Relaxed structures: SnGe7C2

One point defect at a time was put into SnGe7C2: Ge-on-C antisite; Ge vacancy (site 2 of 4); C-on-Ge antisite (site 4 of 4). The perfect cell has 50 atoms. Its lattice was held, and the atoms relaxed.

A neutral Ge-on-C antisite in SnGe7C2 (I-4m2), 50-atom cell, relaxed in r2SCAN:
50
Lattice="-7.4509 3.7254 0 -3.7254 -7.4509 0 1.8627 -5.5882 13.7838" pbc="T T T"
Ge -5.597 -5.551 0.001
Ge -5.58 -1.9 0.001
Ge -3.703 -5.612 1.449
Ge -7.473 -1.839 1.449
Ge -7.451 1.863 1.45
Ge -7.485 -5.605 1.461
Ge -3.691 -1.846 1.461
Ge -7.741 -3.713 2.884
Ge -3.435 -3.738 2.884
Ge -3.807 -7.468 2.972
Ge -7.369 0.017 2.972
Ge -3.725 0 2.996
C -1.721 -3.771 4.032
C -9.456 -3.68 4.032
C -5.613 -7.623 4.063
C -5.563 0.172 4.063
Ge -5.588 -3.725 4.151
Ge -1.863 -5.588 5.088
Ge -9.325 -5.457 5.108
Ge -1.852 -1.994 5.108
Ge -5.594 -5.985 5.282
Ge -5.582 -1.466 5.282
Sn -3.725 -9.314 6.901
Sn -7.498 -5.618 6.923
Sn -3.683 -5.611 6.921
Sn -7.493 -1.84 6.921
Sn -3.678 -1.833 6.923
Ge -7.451 -7.451 8.727
Ge -3.686 -7.454 8.707
Ge -7.413 -3.731 8.687
Ge -3.763 -3.72 8.687
Ge -0.04 -3.722 8.707
C -9.321 -7.472 9.738
C -1.834 -7.47 9.725
C -5.581 -7.43 9.738
C -5.588 -3.725 9.744
C -1.891 -3.706 9.725
Ge -5.596 -9.305 10.78
Ge -1.855 -9.322 10.78
Ge -5.587 -5.599 10.799
Ge -1.863 -5.588 10.785
Ge -5.589 -1.852 10.799
Ge -7.439 -9.325 12.276
Ge -3.725 -9.314 12.264
Ge -7.463 -5.577 12.276
Ge -3.727 -5.625 12.285
Ge 0.002 -5.551 12.285
Ge -7.451 -7.451 13.726
Ge 0.006 -7.419 13.738
Ge -3.732 -3.757 13.738

A neutral Ge-on-C antisite in SnGe7C2 (I-4m2), 50-atom cell, relaxed in PBEsol:
50
Lattice="-7.414 3.707 0 -3.707 -7.414 0 1.8535 -5.5605 13.8122" pbc="T T T"
Ge -7.414 1.853 1.449
Ge -7.443 -5.575 1.474
Ge -3.689 -5.585 1.454
Ge -7.432 -1.829 1.454
Ge -3.677 -1.839 1.474
Ge -7.711 -3.69 2.904
Ge -3.41 -3.723 2.904
Ge -3.806 -7.433 2.98
Ge -7.315 0.019 2.98
Ge -3.707 0 3.012
C -1.693 -3.763 4.033
C -9.428 -3.651 4.033
C -5.592 -7.613 4.067
C -5.529 0.199 4.067
Ge -5.56 -3.707 4.191
Ge -1.853 -5.56 5.063
Ge -9.279 -5.407 5.088
Ge -1.842 -2.007 5.088
Ge -5.57 -5.991 5.279
Ge -5.551 -1.423 5.279
Sn -3.707 -9.267 6.914
Sn -7.47 -5.582 6.936
Sn -3.658 -5.577 6.928
Sn -7.463 -1.837 6.928
Sn -3.651 -1.832 6.936
Ge -7.414 -7.414 8.777
Ge -3.681 -7.415 8.761
Ge -7.389 -3.707 8.751
Ge -3.732 -3.707 8.751
Ge -0.026 -3.706 8.761
C -1.839 -7.431 9.741
C -1.868 -3.69 9.741
C -9.268 -7.437 9.754
C -5.56 -7.391 9.754
C -5.56 -3.707 9.763
Ge -5.566 -9.257 10.783
Ge -1.848 -9.278 10.783
Ge -5.561 -5.568 10.812
Ge -1.853 -5.56 10.793
Ge -5.56 -1.846 10.812
Ge -7.397 -9.281 12.297
Ge -3.707 -9.267 12.277
Ge -3.707 -5.6 12.307
Ge -7.431 -5.547 12.297
Ge 0 -5.521 12.307
Ge -3.718 -11.078 13.81
Ge -3.696 -7.457 13.81
Ge -7.414 -7.414 13.752
Ge 0.001 -7.382 13.765
Ge -3.708 -3.739 13.765

A neutral Ge vacancy (site 2 of 4) in SnGe7C2 (I-4m2), 50-atom cell, relaxed in r2SCAN:
49
Lattice="-7.4509 3.7254 0 -3.7254 -7.4509 0 1.8627 -5.5882 13.7838" pbc="T T T"
Ge -7.451 -5.588 1.452
Ge -3.673 -5.588 1.473
Ge -7.493 -1.862 1.452
Ge -3.684 -1.864 1.452
Ge -7.503 1.863 1.473
Ge -3.725 -7.451 2.988
Ge -7.489 -3.729 2.97
Ge -3.795 -3.717 2.974
Ge -7.381 -0.009 2.974
Ge -3.687 0.003 2.97
C -1.863 -3.725 4.016
C -5.579 -7.413 4.055
C -9.323 -3.763 4.055
C -5.635 -3.707 4.056
C -5.541 -0.018 4.056
Ge -9.293 -5.616 5.099
Ge -5.609 -5.561 5.099
Ge -1.879 -5.573 5.056
Ge -5.588 -1.863 5.089
Ge -1.846 -1.878 5.056
Sn -3.729 -9.316 6.898
Sn -7.451 -5.588 6.937
Sn -3.722 -5.586 6.898
Sn -3.703 -1.961 6.862
Sn -7.474 -1.764 6.862
Ge -7.424 -7.545 8.663
Ge -3.725 -7.451 8.734
Ge -7.478 -3.631 8.663
Ge -3.752 -3.753 8.773
Ge 0.026 -3.698 8.773
C -9.251 -7.489 9.736
C -5.597 -7.488 9.734
C -1.854 -7.413 9.734
C -5.65 -3.687 9.736
C -1.863 -3.725 9.801
Ge -5.498 -9.294 10.841
Ge -1.467 -9.329 10.788
Ge -5.984 -5.573 10.788
Ge -1.953 -5.608 10.841
Ge -5.588 -1.863 10.818
Ge -3.488 -9.37 12.289
Ge -7.411 -9.068 12.343
Ge -0.04 -5.833 12.343
Ge -3.962 -5.532 12.289
Ge 0.002 -7.944 13.732
Ge -7.452 -6.958 13.732
Ge -3.69 -11.307 13.782
Ge -3.725 -7.451 13.775
Ge -3.761 -3.595 13.782

A neutral Ge vacancy (site 2 of 4) in SnGe7C2 (I-4m2), 50-atom cell, relaxed in PBEsol:
49
Lattice="-7.414 3.707 0 -3.707 -7.414 0 1.8535 -5.5605 13.8122" pbc="T T T"
Ge -5.512 -5.689 0.009
Ge -5.608 1.982 0.009
Ge -7.485 -1.86 1.428
Ge -3.636 -1.847 1.428
Ge -7.414 -5.56 1.455
Ge -3.616 -5.565 1.464
Ge -7.505 1.858 1.464
Ge -3.707 -7.414 3.004
Ge -7.457 -3.706 2.979
Ge -3.766 -3.692 2.973
Ge -7.355 -0.015 2.973
Ge -3.664 -0.001 2.979
C -1.853 -3.707 4.009
C -5.554 -7.363 4.061
C -9.274 -3.758 4.061
C -5.61 -3.675 4.051
C -5.511 -0.032 4.051
Ge -1.876 -5.548 5.017
Ge -1.831 -1.866 5.017
Ge -9.236 -5.6 5.069
Ge -5.592 -5.521 5.069
Ge -5.56 -1.853 5.073
Sn -3.708 -9.257 6.917
Sn -3.706 -5.571 6.917
Sn -3.668 -2.015 6.885
Sn -7.453 -1.692 6.885
Sn -7.414 -5.56 6.974
Ge -7.373 -7.541 8.704
Ge -7.455 -3.58 8.704
Ge -3.707 -7.414 8.826
Ge -3.752 -3.768 8.87
Ge 0.045 -3.646 8.87
C -9.17 -7.451 9.769
C -5.578 -7.456 9.775
C -1.836 -7.372 9.775
C -5.658 -3.67 9.769
C -1.853 -3.707 9.837
Ge -1.418 -9.283 10.826
Ge -5.996 -5.545 10.826
Ge -5.56 -1.853 10.836
Ge -5.464 -9.257 10.871
Ge -1.95 -5.571 10.871
Ge -3.448 -9.327 12.312
Ge -3.966 -5.501 12.312
Ge -7.374 -9.036 12.373
Ge -0.04 -5.792 12.373
Ge 0.003 -7.932 13.685
Ge -7.417 -6.896 13.685
Ge -3.707 -7.414 13.804

A neutral C-on-Ge antisite (site 4 of 4) in SnGe7C2 (I-4m2), 50-atom cell, relaxed in r2SCAN:
50
Lattice="-7.4509 3.7254 0 -3.7254 -7.4509 0 1.8627 -5.5882 13.7838" pbc="T T T"
Ge -5.588 -5.588 0.089
Ge -5.507 -1.902 0.14
Ge -1.944 -1.823 0.14
Ge -3.609 -5.688 1.441
Ge -7.567 -5.488 1.441
Ge -7.487 -1.84 1.464
Ge -7.414 1.84 1.464
Ge -3.725 -1.863 1.82
Ge -3.488 -7.531 3.023
Ge -7.689 -3.646 3.023
Ge -7.451 0 3.016
Ge -3.366 -3.959 3.083
Ge -4.085 0.233 3.083
C -5.588 -5.588 4.1
C -1.662 -3.962 4.138
C -5.789 0.237 4.138
C -9.314 -3.725 4.188
C -6.479 -6.525 4.305
C -4.697 -4.651 4.305
Ge -1.768 -1.993 4.816
Ge -5.683 -1.733 4.816
Ge -1.825 -5.677 5.259
Ge -9.351 -5.499 5.259
Sn -7.044 -5.847 6.596
Sn -4.132 -5.329 6.596
Sn -3.725 -1.863 6.755
Sn -3.905 -9.2 6.972
Sn -7.272 -1.976 6.972
Ge -7.47 -7.438 8.74
Ge -3.755 -7.2 8.677
Ge -7.421 -3.977 8.677
Ge -3.706 -3.738 8.74
Ge 0 -3.725 8.673
C -1.863 -7.451 9.706
C -9.345 -7.44 9.743
C -1.831 -3.736 9.743
C -5.615 -7.419 9.768
C -5.561 -3.757 9.768
Ge -5.557 -9.303 10.809
Ge -1.884 -9.286 10.801
Ge -1.841 -5.616 10.801
Ge -5.62 -1.873 10.809
Ge -5.588 -5.588 10.871
Ge -7.451 -9.314 12.231
Ge -3.688 -5.682 12.32
Ge -7.489 -5.494 12.32
Ge -3.706 -9.315 12.363
Ge -0.019 -5.586 12.363
Ge -7.421 -7.435 13.67
Ge -3.755 -3.742 13.67

A neutral C-on-Ge antisite (site 4 of 4) in SnGe7C2 (I-4m2), 50-atom cell, relaxed in PBEsol:
50
Lattice="-7.414 3.707 0 -3.707 -7.414 0 1.8535 -5.5605 13.8122" pbc="T T T"
Ge -5.56 -5.56 0.094
Ge -5.463 -1.911 0.165
Ge -1.951 -1.796 0.165
Ge -3.597 -5.838 1.453
Ge -7.524 -5.283 1.453
Ge -7.453 -1.86 1.473
Ge -7.375 1.86 1.473
Ge -3.707 -1.853 1.866
Ge -3.278 -4.012 3.003
Ge -4.136 0.305 3.003
Ge -7.414 0 3.057
Ge -3.614 -7.565 3.248
Ge -7.507 -3.556 3.248
C -5.56 -5.56 3.968
C -1.646 -3.959 4.144
C -5.768 0.252 4.144
C -6.382 -6.576 4.165
C -4.739 -4.545 4.165
C -9.267 -3.707 4.215
Ge -1.906 -1.914 4.708
Ge -5.508 -1.793 4.708
Ge -1.763 -5.645 5.297
Ge -9.358 -5.476 5.297
Sn -6.922 -6.118 6.329
Sn -4.199 -5.003 6.329
Sn -4.032 -9.004 7.001
Sn -7.089 -2.117 7.001
Sn -3.707 -1.853 7.021
Ge 0 -3.707 8.624
Ge -3.726 -6.984 8.801
Ge -7.395 -4.137 8.801
Ge -7.413 -7.007 8.864
Ge -3.708 -4.114 8.864
C -9.324 -7.346 9.741
C -1.797 -3.775 9.741
C -1.853 -7.414 9.778
C -5.567 -7.302 9.856
C -5.554 -3.819 9.856
Ge -5.52 -9.256 10.726
Ge -5.601 -1.865 10.726
Ge -1.907 -9.229 10.822
Ge -1.8 -5.599 10.822
Ge -5.56 -5.56 11.023
Ge -7.414 -9.267 12.162
Ge -3.725 -9.265 12.383
Ge -3.611 -5.644 12.419
Ge 0.018 -5.563 12.383
Ge -7.51 -5.477 12.419
Ge -7.392 -7.467 13.698
Ge -3.729 -3.654 13.698
